Relaxed structures: SrAlSi

In SrAlSi, every Al atom was replaced by Mg or Cd. Each began in the structure of SrAlSi, and the atoms and the lattice relaxed within its symmetry.

SrAlSi (P-6m2), relaxed in PBE+D3(BJ) (GPAW):
{"group": "P-6m2", "cell": {"a": 4.236, "c": 4.659}, "sites": [["Al", "1f", "2/3", "1/3", 0.5], ["Si", "1d", "1/3", "2/3", 0.5], ["Sr", "1a", 0, 0, 0]]}

SrMgSi (P-6m2), relaxed in PBE+D3(BJ) (GPAW):
{"group": "P-6m2", "cell": {"a": 4.528, "c": 4.522}, "sites": [["Mg", "1f", "2/3", "1/3", 0.5], ["Si", "1d", "1/3", "2/3", 0.5], ["Sr", "1a", 0, 0, 0]]}

SrMgSi (P-6m2), relaxed in r2SCAN (our DFT code):
{"group": "P-6m2", "cell": {"a": 4.54, "c": 4.702}, "sites": [["Mg", "1f", "2/3", "1/3", 0.5], ["Si", "1d", "1/3", "2/3", 0.5], ["Sr", "1a", 0, 0, 0]]}

SrCdSi (P-6m2), relaxed in PBE+D3(BJ) (GPAW):
{"group": "P-6m2", "cell": {"a": 4.46, "c": 4.572}, "sites": [["Cd", "1f", "2/3", "1/3", 0.5], ["Si", "1d", "1/3", "2/3", 0.5], ["Sr", "1a", 0, 0, 0]]}

SrCdSi (P-6m2), relaxed in r2SCAN (our DFT code):
{"group": "P-6m2", "cell": {"a": 4.48, "c": 4.674}, "sites": [["Cd", "1f", "2/3", "1/3", 0.5], ["Si", "1d", "1/3", "2/3", 0.5], ["Sr", "1a", 0, 0, 0]]}

SrCdSi (P-6m2), relaxed in PBE (SIESTA):
{"group": "P-6m2", "cell": {"a": 4.519, "c": 4.643}, "sites": [["Cd", "1f", "2/3", "1/3", 0.5], ["Si", "1d", "1/3", "2/3", 0.5], ["Sr", "1a", 0, 0, 0]]}

SrMgSi (P-6m2), held on the lattice of SrAlSi, relaxed in PBEsol (our DFT code):
{"group": "P-6m2", "cell": {"a": 4.24, "c": 4.645}, "sites": [["Mg", "1f", "2/3", "1/3", 0.5], ["Si", "1d", "1/3", "2/3", 0.5], ["Sr", "1a", 0, 0, 0]]}

SrMgSi (P-6m2), held on the lattice of SrAlSi, relaxed in PBE+D3(BJ) (GPAW):
{"group": "P-6m2", "cell": {"a": 4.236, "c": 4.659}, "sites": [["Mg", "1f", "2/3", "1/3", 0.5], ["Si", "1d", "1/3", "2/3", 0.5], ["Sr", "1a", 0, 0, 0]]}

SrMgSi (P-6m2), held on the lattice of SrAlSi, relaxed in r2SCAN (our DFT code):
{"group": "P-6m2", "cell": {"a": 4.254, "c": 4.775}, "sites": [["Mg", "1f", "2/3", "1/3", 0.5], ["Si", "1d", "1/3", "2/3", 0.5], ["Sr", "1a", 0, 0, 0]]}
